Ag3Tl3Te4Se2 (C2/m)

This crystal was modelled from AgInSe2 (R-3m) by replacing In by Tl, then replacing 66.7% of the Se by Te in an ordered pattern.

We optimised the atoms and lattice with plane-wave r2SCAN in our DFT code, keeping the symmetry. For comparison we relaxed it with the hybrid HSE06 (our DFT code), PBEsol (our DFT code) and the machine-learned potential PET-MAD-S 1.6.

Computing times, on virtual CPUs of a shared AMD EPYC server
Method | k-points | One run
r2SCAN (our DFT code) | 5×5×5 | 2.4 min on 1 CPU
PBEsol (our DFT code) | 5×5×5 | 1.9 min on 1 CPU
r2SCAN+SOC (our DFT code) | 5×5×5 | 2 min on 4 CPUs
HSE06 (our DFT code) | 5×5×5 | 3.5 min on 8 CPUs
HSE06 (VASP) | 6×6×6 | not given
PET-MAD-S 1.6 | n/a | under 1 s on 1 CPU
One run is the wall time to compute the 12-atom cell from scratch, at fixed geometry with those k-points, plus any analysis of its bands, orbitals and charges, which differs between methods. HSE06 (VASP) takes its exact exchange from every second k-point along each axis.

HSE06 tends to make a metal's bands too wide and its moments too large, so a GGA is often nearer to measurement. The density of states is a broadened average over interpolated bands, and can be 20% or more from the value at the Fermi level itself.

Monoclinic, C2/m (No. 12), with a = 7.388 Å, b = 12.692 Å, c = 7.329 Å, β = 110.5°
Te 8j (0.238, 0.1647, 0.216)
Se 4i (0.732, 0, 0.237)
Ag 2a (0, 0, 0), 4g (0, 0.3452, 0)
Tl 4h (0, 0.1528, 1/2), 2d (0, 1/2, 1/2)

Property | r2SCAN | HSE06 | PBEsol | PET-MAD-S 1.6
Formation energy (eV/atom) | −0.142 | −0.099 | −0.097 | −0.170
Volume per atom (Å³) | 26.82 | 26.55 | 25.64 | 26.76
Bulk modulus (GPa) | n/a | n/a | 54 | 46
Density of states within 0.4 eV of E_F (states/eV per atom) | 0.57 | 0.46 | 0.58 | n/a
Shear modulus (GPa) | n/a | n/a | 19 | 18
Debye temperature from elasticity (K) | n/a | n/a | 169 | 166

It has no band gap in r2SCAN, and the states at the Fermi level are mainly Te p and Se p. It has none in HSE06 either. GAM in the program VASP has no result, as its relaxation didn't settle in 14 steps.

At 0 K, r2SCAN finds no imaginary vibration at the zone centre.